Relaxed structures: GaCl2

In GaCl2, every Ga atom was replaced by Al or In. Each began in the structure of GaCl2, and the atoms and the lattice relaxed within its symmetry.

AlCl2 (Pnna), relaxed in PBEsol:
{"group": "Pnna", "cell": {"a": 7.251, "b": 9.55, "c": 9.641}, "sites": [["Al", "4c", 0.25, 0, 0.1899], ["Al", "4d", 0.1212, 0.75, 0.75], ["Cl", "8e", 0.0088, 0.5357, 0.186], ["Cl", "8e", 0.1775, 0.1794, 0.0646]]}

InCl2 (Pnna), relaxed in PBEsol:
{"group": "Pnna", "cell": {"a": 7.561, "b": 9.862, "c": 9.846}, "sites": [["Cl", "8e", 0.0041, 0.0453, 0.6822], ["Cl", "8e", 0.1579, 0.1881, 0.0491], ["In", "4c", 0.25, 0, 0.183], ["In", "4d", 0.1842, 0.75, 0.75]]}

AlCl2 (Pnna), held on the lattice of GaCl2, relaxed in PBEsol:
{"group": "Pnna", "cell": {"a": 7.08, "b": 9.462, "c": 9.495}, "sites": [["Al", "4c", 0.25, 0, 0.1863], ["Al", "4d", 0.1409, 0.75, 0.75], ["Cl", "8e", 0.0049, 0.5388, 0.186], ["Cl", "8e", 0.1734, 0.18, 0.059]]}
